Relaxed structures: Sr2SnH8

Biaxial strain was applied to Sr2SnH8 in the (001) plane. Positive strain is tensile. Indices refer to the conventional cell of the ordered crystal (C2/m). The atoms and the rest of the lattice relaxed, so that the only stress is the imposed one.

Sr2SnH8 (C2/m), relaxed in HSE06 (VASP):
{"group": "C2/m", "cell": {"a": 9.882, "b": 7.536, "c": 4.612, "beta": 109.42}, "sites": [["H", "4i", 0.0909, 0.5, 0.8068], ["H", "4i", 0.1043, 0, 0.7512], ["H", "8j", 0.1259, 0.1711, 0.2567], ["Sn", "2a", 0, 0, 0], ["Sr", "4i", 0.1682, 0.5, 0.36]]}

Sr2SnH8 (C2/m), -2% biaxial strain in the (001) plane, relaxed in HSE06 (VASP):
{"group": "C2/m", "cell": {"a": 9.685, "b": 7.385, "c": 4.642, "beta": 108.8}, "sites": [["H", "4i", 0.0932, 0.5, 0.8068], ["H", "4i", 0.1032, 0, 0.7457], ["H", "8j", 0.1283, 0.1722, 0.2518], ["Sn", "2a", 0, 0, 0], ["Sr", "4i", 0.1683, 0.5, 0.357]]}

Sr2SnH8 (C2/m), -2% biaxial strain in the (001) plane, relaxed in PBEsol (GPAW):
{"group": "C2/m", "cell": {"a": 9.6, "b": 7.286, "c": 4.577, "beta": 108.38}, "sites": [["H", "4i", 0.0929, 0.5, 0.8067], ["H", "4i", 0.0994, 0, 0.7284], ["H", "8j", 0.1318, 0.1733, 0.252], ["Sn", "2a", 0, 0, 0], ["Sr", "4i", 0.169, 0.5, 0.3572]]}

Sr2SnH8 (C2/m), -2% biaxial strain in the (001) plane, relaxed in r2SCAN (VASP):
{"group": "C2/m", "cell": {"a": 9.668, "b": 7.349, "c": 4.651, "beta": 108.71}, "sites": [["H", "4i", 0.0937, 0.5, 0.8072], ["H", "4i", 0.104, 0, 0.7463], ["H", "8j", 0.1281, 0.1725, 0.2511], ["Sn", "2a", 0, 0, 0], ["Sr", "4i", 0.1686, 0.5, 0.3572]]}

Sr2SnH8 (C2/m), -1% biaxial strain in the (001) plane, relaxed in HSE06 (VASP):
{"group": "C2/m", "cell": {"a": 9.784, "b": 7.46, "c": 4.626, "beta": 109.1}, "sites": [["H", "4i", 0.092, 0.5, 0.8067], ["H", "4i", 0.1038, 0, 0.7484], ["H", "8j", 0.1271, 0.1717, 0.2542], ["Sn", "2a", 0, 0, 0], ["Sr", "4i", 0.1683, 0.5, 0.3583]]}

Sr2SnH8 (C2/m), -1% biaxial strain in the (001) plane, relaxed in PBEsol (GPAW):
{"group": "C2/m", "cell": {"a": 9.698, "b": 7.36, "c": 4.561, "beta": 108.72}, "sites": [["H", "4i", 0.0916, 0.5, 0.8065], ["H", "4i", 0.1006, 0, 0.7322], ["H", "8j", 0.1301, 0.173, 0.2552], ["Sn", "2a", 0, 0, 0], ["Sr", "4i", 0.169, 0.5, 0.3586]]}

Sr2SnH8 (C2/m), -1% biaxial strain in the (001) plane, relaxed in r2SCAN (VASP):
{"group": "C2/m", "cell": {"a": 9.767, "b": 7.424, "c": 4.635, "beta": 109.0}, "sites": [["H", "4i", 0.0925, 0.5, 0.8069], ["H", "4i", 0.1047, 0, 0.7491], ["H", "8j", 0.1268, 0.1721, 0.2536], ["Sn", "2a", 0, 0, 0], ["Sr", "4i", 0.1686, 0.5, 0.3583]]}

Sr2SnH8 (C2/m), +1% biaxial strain in the (001) plane, relaxed in HSE06 (VASP):
{"group": "C2/m", "cell": {"a": 9.981, "b": 7.611, "c": 4.599, "beta": 109.79}, "sites": [["H", "4i", 0.0898, 0.5, 0.8071], ["H", "4i", 0.1047, 0, 0.7541], ["H", "8j", 0.1249, 0.1705, 0.2592], ["Sn", "2a", 0, 0, 0], ["Sr", "4i", 0.1682, 0.5, 0.362]]}

Sr2SnH8 (C2/m), +1% biaxial strain in the (001) plane, relaxed in PBEsol (GPAW):
{"group": "C2/m", "cell": {"a": 9.894, "b": 7.509, "c": 4.532, "beta": 109.47}, "sites": [["H", "4i", 0.0892, 0.5, 0.8067], ["H", "4i", 0.1027, 0, 0.7398], ["H", "8j", 0.1272, 0.1723, 0.2611], ["Sn", "2a", 0, 0, 0], ["Sr", "4i", 0.169, 0.5, 0.3625]]}

Sr2SnH8 (C2/m), +1% biaxial strain in the (001) plane, relaxed in r2SCAN (VASP):
{"group": "C2/m", "cell": {"a": 9.964, "b": 7.574, "c": 4.607, "beta": 109.66}, "sites": [["H", "4i", 0.0904, 0.5, 0.8071], ["H", "4i", 0.1058, 0, 0.755], ["H", "8j", 0.1245, 0.171, 0.2585], ["Sn", "2a", 0, 0, 0], ["Sr", "4i", 0.1686, 0.5, 0.3615]]}

Sr2SnH8 (C2/m), +2% biaxial strain in the (001) plane, relaxed in HSE06 (VASP):
{"group": "C2/m", "cell": {"a": 10.08, "b": 7.686, "c": 4.587, "beta": 110.18}, "sites": [["H", "4i", 0.0888, 0.5, 0.8077], ["H", "4i", 0.1049, 0, 0.7568], ["H", "8j", 0.124, 0.1699, 0.2616], ["Sn", "2a", 0, 0, 0], ["Sr", "4i", 0.1681, 0.5, 0.3643]]}

Sr2SnH8 (C2/m), +2% biaxial strain in the (001) plane, relaxed in PBEsol (GPAW):
{"group": "C2/m", "cell": {"a": 9.991, "b": 7.583, "c": 4.519, "beta": 109.88}, "sites": [["H", "4i", 0.0881, 0.5, 0.8071], ["H", "4i", 0.1036, 0, 0.7437], ["H", "8j", 0.1259, 0.1718, 0.2641], ["Sn", "2a", 0, 0, 0], ["Sr", "4i", 0.1689, 0.5, 0.3649]]}

Sr2SnH8 (C2/m), +2% biaxial strain in the (001) plane, relaxed in r2SCAN (VASP):
{"group": "C2/m", "cell": {"a": 10.063, "b": 7.649, "c": 4.594, "beta": 110.01}, "sites": [["H", "4i", 0.0893, 0.5, 0.8074], ["H", "4i", 0.1061, 0, 0.7576], ["H", "8j", 0.1235, 0.1704, 0.2608], ["Sn", "2a", 0, 0, 0], ["Sr", "4i", 0.1686, 0.5, 0.3635]]}

Sr2SnH8 (C2/m), +2% biaxial strain in the (001) plane, other dimensions held, relaxed in HSE06 (VASP):
{"group": "C2/m", "cell": {"a": 10.08, "b": 7.686, "c": 4.622, "beta": 109.78}, "sites": [["H", "4i", 0.089, 0.5, 0.8072], ["H", "4i", 0.1045, 0, 0.7567], ["H", "8j", 0.1241, 0.1695, 0.2591], ["Sn", "2a", 0, 0, 0], ["Sr", "4i", 0.1679, 0.5, 0.3626]]}

Sr2SnH8 (C2/m), +2% biaxial strain in the (001) plane, other dimensions held, relaxed in PBEsol (GPAW):
{"group": "C2/m", "cell": {"a": 9.991, "b": 7.583, "c": 4.556, "beta": 109.44}, "sites": [["H", "4i", 0.0885, 0.5, 0.8067], ["H", "4i", 0.1028, 0, 0.7429], ["H", "8j", 0.1262, 0.1713, 0.2611], ["Sn", "2a", 0, 0, 0], ["Sr", "4i", 0.1688, 0.5, 0.3631]]}

Sr2SnH8 (C2/m), +2% biaxial strain in the (001) plane, other dimensions held, relaxed in r2SCAN (VASP):
{"group": "C2/m", "cell": {"a": 10.063, "b": 7.649, "c": 4.631, "beta": 109.66}, "sites": [["H", "4i", 0.0896, 0.5, 0.807], ["H", "4i", 0.1056, 0, 0.7575], ["H", "8j", 0.1237, 0.1701, 0.2583], ["Sn", "2a", 0, 0, 0], ["Sr", "4i", 0.1684, 0.5, 0.362]]}
